Relaxed structures: NaLiH4N2

In NaLiH4N2, a fraction x of the Na atoms was replaced by Ag. Every composition used one cell of 16 atoms with 2 of these sites, and the atoms and the lattice relaxed.

NaLiH4N2 (Fdd2), relaxed in PBEsol+D3 (SIESTA):
{"group": "Fdd2", "cell": {"a": 6.987, "b": 8.494, "c": 9.048}, "sites": [["H", "16b", 0.0854, 0.1773, 0.6599], ["H", "16b", 0.099, 0.2442, 0.8261], ["Li", "8a", 0, 0, 0.8659], ["N", "16b", 0.0036, 0.2815, 0.2446], ["Na", "8a", 0, 0, 0.1728]]}
